Crystal record: Eu3Ni6Au2 (Im-3m)

The starting structure is that of Tm3Ni6Al2 (Im-3m), with Tm replaced by Eu, and Al replaced by Au.

VASP relaxed the atoms and the lattice in PBE+U, with PBE PAW potentials (Ni_pv, Eu, Au), a 520 eV cutoff, Gaussian smearing of 0.1 eV, U = 6 eV on Eu f and 4×4×4 k-points along the computed cell's own vectors. The spins are collinear and spin–orbit coupling is left out, so no moment has an orbital part. An atom's moment is the part within a sphere round it, so the atoms' moments needn't add up to the cell's. In a test, a search of spin orders like the one below ended with antiparallel spins for three in four known antiferromagnets, and with parallel ones for seven in eight ferromagnets.

Computing times, on virtual CPUs of a shared Intel Xeon server
Method | k-points | Work | Runs | Total CPU time
PBE+U (VASP) | 4×4×4 | 1 cell of 22 atoms, relaxed | 4 | 33 h
A total includes any relaxation, mostly from another method's geometry, and further runs for band edges, spin states, other properties or references, whose cells and meshes can differ.

A machine-learned potential finds that the relaxed structure, once disturbed, distorts and gains about 10 meV per atom or more. The PBE+U formation energy is against the pure elements, each relaxed by the same method, and has no fitted corrections. In a test on known compounds, such values lay typically 0.05 eV per atom from measured enthalpies, and over 0.18 in one case of ten. It doesn't show whether the crystal is stable against other compounds.

The crystal is cubic, Im-3m (No. 229), with a = 9.210 Å. These and the sites are of the conventional cell, and the computed one has 22 atoms.

Element | Site | Position | Spin moment in PBE+U (μB)
Ni | 24h | 0, 0.3400, 0.3400 | −0.18
Eu | 12e | 0, 0, 0.2851 | 6.76
Au | 8c | 1/4, 1/4, 1/4 | −0.01

Property | Method and value
Net spin moment of the 22-atom cell | PBE+U gives 41.67 μB
Formation energy | PBE+U gives −0.170 eV/atom
Volume | PBE+U gives 17.76 Å³ per atom

In PBE+U the state given has antiparallel spins that don't cancel, and no gap or one of under 0.1 eV. Its spins started with sizes of 1.5 μB on Ni and 7 μB on Eu. The crystal was first relaxed from a start with the spin of Eu opposed to those of the 3d metals, and two other patterns of signs were then tried at that geometry. The first state is the one given. The nearest other had antiparallel spins that cancel, and lay 52 meV per atom of Eu above it. An order that wasn't tried may lie lower. The relaxation kept the symmetry of the atoms and their starting spins. Any distortions of under 0.02 Å were then averaged out.